Relaxed structures: TaFePt2

Films of TaFePt2 with (100) faces were cut to different thicknesses. Each has the bulk's composition, and bare surfaces. Indices refer to the conventional cell of the ordered crystal (I4/mmm). On the tetragonal axes of the simpler crystal in which Fe and Ta aren't told apart, (100) is of the type {110}. The in-plane lattice was held at the bulk's, and all atoms relaxed.

The (100) surface of TaFePt2 (I4/mmm), 3.8 Å film, spin-polarized, relaxed in PBEsol (our DFT code):
8
Lattice="7.8966 0 0 0 3.8289 0 0 0 14.9144" pbc="T T F"
Pt 2.042 0 6.516
Pt 5.854 0 6.516
Fe 0 1.914 6.635
Ta 3.948 1.914 6.658
Ta 0 0 8.256
Fe 3.948 0 8.279
Pt 1.906 1.914 8.398
Pt 5.99 1.914 8.398

The (100) surface of TaFePt2 (I4/mmm), 3.8 Å film, spin-polarized, relaxed in r2SCAN (VASP) (doubtful):
8
Lattice="7.9174 0 0 0 3.8809 0 0 0 14.9144" pbc="T T F"
Fe 0 1.94 6.405
Pt 2.131 0 6.509
Pt 5.787 0 6.509
Ta 3.959 1.94 6.714
Ta 0 0 8.201
Pt 1.828 1.94 8.406
Pt 6.09 1.94 8.406
Fe 3.959 0 8.509

The (100) surface of TaFePt2 (I4/mmm), 5.7 Å film, spin-polarized, relaxed in PBEsol (our DFT code):
12
Lattice="7.8966 0 0 0 3.8289 0 0 0 16.8288" pbc="T T F"
Pt 2.041 0 6.537
Pt 5.855 0 6.537
Fe 0 1.914 6.506
Ta 3.948 1.914 6.62
Ta 0 0 8.414
Fe 3.948 0 8.414
Pt 1.964 1.914 8.414
Pt 5.932 1.914 8.414
Ta 3.948 1.914 10.209
Pt 2.041 0 10.292
Pt 5.855 0 10.292
Fe 0 1.914 10.323

The (100) surface of TaFePt2 (I4/mmm), 5.7 Å film, spin-polarized, relaxed in r2SCAN (VASP):
12
Lattice="7.9174 0 0 0 3.8809 0 0 0 16.8288" pbc="T T F"
Pt 2.087 0 6.513
Pt 5.83 0 6.513
Fe 0 1.94 6.462
Ta 3.959 1.94 6.509
Ta 0 0 8.414
Fe 3.959 0 8.414
Pt 1.998 1.94 8.414
Pt 5.919 1.94 8.414
Pt 2.087 0 10.316
Pt 5.83 0 10.316
Ta 3.959 1.94 10.319
Fe 0 1.94 10.367

The (100) surface of TaFePt2 (I4/mmm), 7.7 Å film, spin-polarized, relaxed in PBEsol (our DFT code):
16
Lattice="7.8966 0 0 0 3.8289 0 0 0 18.7433" pbc="T T F"
Pt 2.009 0 6.547
Pt 5.888 0 6.547
Fe 0 1.914 6.51
Ta 3.948 1.914 6.623
Fe 3.948 0 8.314
Ta 0 0 8.376
Pt 1.974 1.914 8.427
Pt 5.923 1.914 8.427
Pt 1.975 0 10.316
Pt 5.922 0 10.316
Fe 0 1.914 10.429
Ta 3.948 1.914 10.367
Ta 0 0 12.12
Fe 3.948 0 12.233
Pt 1.939 1.914 12.196
Pt 5.957 1.914 12.196

The (100) surface of TaFePt2 (I4/mmm), 7.7 Å film, spin-polarized, relaxed in r2SCAN (VASP) (doubtful):
16
Lattice="7.9174 0 0 0 3.8809 0 0 0 18.7433" pbc="T T F"
Fe 0 1.94 6.38
Pt 2.076 0 6.503
Pt 5.841 0 6.503
Ta 3.959 1.94 6.522
Ta 0 0 8.295
Fe 3.959 0 8.397
Pt 2.002 1.94 8.414
Pt 5.916 1.94 8.414
Pt 1.957 0 10.329
Pt 5.96 0 10.329
Fe 0 1.94 10.346
Ta 3.959 1.94 10.448
Ta 0 0 12.221
Pt 1.883 1.94 12.24
Pt 6.035 1.94 12.24
Fe 3.959 0 12.363
